Relaxed structures: Mg2Ag3PdAl4

A uniaxial stress strained Mg2Ag3PdAl4 along [100]. Positive strain is tensile. Indices refer to the conventional cell of the ordered crystal (P1). The atoms and the rest of the lattice relaxed, so that the only stress is the imposed one.

Mg2Ag3PdAl4 (P1), +0.8% uniaxial strain along [100], relaxed in r2SCAN (VASP):
10
Lattice="-5.3326 -0.0025 0.0048 -1.8135 0.8438 -4.9018 2.62 -6.3527 -1.0095" pbc="T T T"
Pd -4.501 -0.615 -5.114
Mg -1.809 0.813 -4.9
Al -0.058 -2.884 -4.232
Al -2.737 -2.119 -4.134
Ag -3.599 -4.56 -3.255
Ag -0.931 -0.895 -2.639
Mg -3.582 0.374 -2.458
Al -1.797 -3.306 -1.798
Al -4.453 -2.549 -1.631
Ag -0.024 -5.041 -0.816

Mg2Ag3PdAl4 (P1), +0.8% uniaxial strain along [100], relaxed in PBEsol (VASP):
10
Lattice="-5.3233 0.0018 -0.0009 -1.8163 0.8399 -4.8927 2.6194 -6.314 -1.0043" pbc="T T T"
Pd -4.496 -0.599 -5.107
Mg -1.812 0.814 -4.891
Al -0.06 -2.873 -4.226
Al -2.734 -2.1 -4.126
Ag -3.593 -4.531 -3.25
Ag -0.929 -0.893 -2.637
Mg -3.577 0.381 -2.455
Al -1.795 -3.292 -1.793
Al -4.446 -2.526 -1.633
Ag -0.023 -5.008 -0.813

Mg2Ag3PdAl4 (P1), +1.6% uniaxial strain along [100], relaxed in r2SCAN (VASP):
10
Lattice="-5.3749 0.0021 0.0051 -1.8284 0.8349 -4.8837 2.6463 -6.3433 -1.0174" pbc="T T T"
Pd -4.534 -0.62 -5.101
Mg -1.824 0.808 -4.883
Al -0.057 -2.888 -4.221
Al -2.758 -2.117 -4.124
Ag -3.625 -4.553 -3.248
Ag -0.935 -0.898 -2.636
Mg -3.609 0.371 -2.449
Al -1.81 -3.303 -1.798
Al -4.485 -2.541 -1.63
Ag -0.022 -5.031 -0.818

Mg2Ag3PdAl4 (P1), +1.6% uniaxial strain along [100], relaxed in PBEsol (VASP):
10
Lattice="-5.3655 0.0069 -0.004 -1.8343 0.8311 -4.8753 2.6457 -6.3036 -1.0104" pbc="T T T"
Pd -4.533 -0.603 -5.097
Mg -1.831 0.808 -4.875
Al -0.06 -2.878 -4.213
Al -2.758 -2.097 -4.117
Ag -3.621 -4.522 -3.245
Ag -0.935 -0.896 -2.635
Mg -3.606 0.379 -2.448
Al -1.808 -3.289 -1.794
Al -4.478 -2.517 -1.634
Ag -0.02 -4.997 -0.815

Mg2Ag3PdAl4 (P1), +2.4% uniaxial strain along [100], relaxed in r2SCAN (VASP):
10
Lattice="-5.4172 0.0086 0.0038 -1.8452 0.8252 -4.8675 2.6744 -6.3332 -1.0263" pbc="T T T"
Pd -4.568 -0.625 -5.093
Mg -1.842 0.803 -4.868
Al -0.055 -2.893 -4.211
Al -2.779 -2.114 -4.117
Ag -3.651 -4.544 -3.243
Ag -0.939 -0.902 -2.636
Mg -3.636 0.368 -2.441
Al -1.822 -3.301 -1.799
Al -4.516 -2.53 -1.631
Ag -0.019 -5.019 -0.821

Mg2Ag3PdAl4 (P1), +2.4% uniaxial strain along [100], relaxed in PBEsol (VASP):
10
Lattice="-5.4078 0.0165 -0.0104 -1.8559 0.82 -4.8608 2.6764 -6.2928 -1.0197" pbc="T T T"
Pd -4.57 -0.607 -5.095
Mg -1.855 0.801 -4.862
Al -0.062 -2.886 -4.205
Al -2.781 -2.092 -4.115
Ag -3.649 -4.511 -3.245
Ag -0.939 -0.9 -2.638
Mg -3.634 0.378 -2.443
Al -1.821 -3.284 -1.799
Al -4.509 -2.502 -1.64
Ag -0.017 -4.984 -0.818

Mg2Ag3PdAl4 (P1), +2.4% uniaxial strain along [100], other dimensions held, relaxed in r2SCAN (VASP):
10
Lattice="-5.4172 -0.0027 0.0026 -1.8443 0.8483 -4.9194 2.661 -6.3633 -1.0079" pbc="T T T"
Pd -4.576 -0.624 -5.134
Mg -1.839 0.821 -4.916
Al -0.061 -2.884 -4.241
Al -2.785 -2.12 -4.15
Ag -3.655 -4.561 -3.264
Ag -0.948 -0.898 -2.647
Mg -3.641 0.373 -2.469
Al -1.826 -3.308 -1.805
Al -4.523 -2.553 -1.634
Ag -0.023 -5.046 -0.816

Mg2Ag3PdAl4 (P1), +2.4% uniaxial strain along [100], other dimensions held, relaxed in PBEsol (VASP):
10
Lattice="-5.4078 0 0.0001 -1.8439 0.8454 -4.9104 2.659 -6.3249 -1.0027" pbc="T T T"
Pd -4.569 -0.607 -5.125
Mg -1.839 0.822 -4.908
Al -0.06 -2.872 -4.235
Al -2.781 -2.102 -4.14
Ag -3.649 -4.533 -3.257
Ag -0.946 -0.897 -2.644
Mg -3.635 0.381 -2.464
Al -1.824 -3.294 -1.799
Al -4.515 -2.533 -1.633
Ag -0.023 -5.013 -0.812
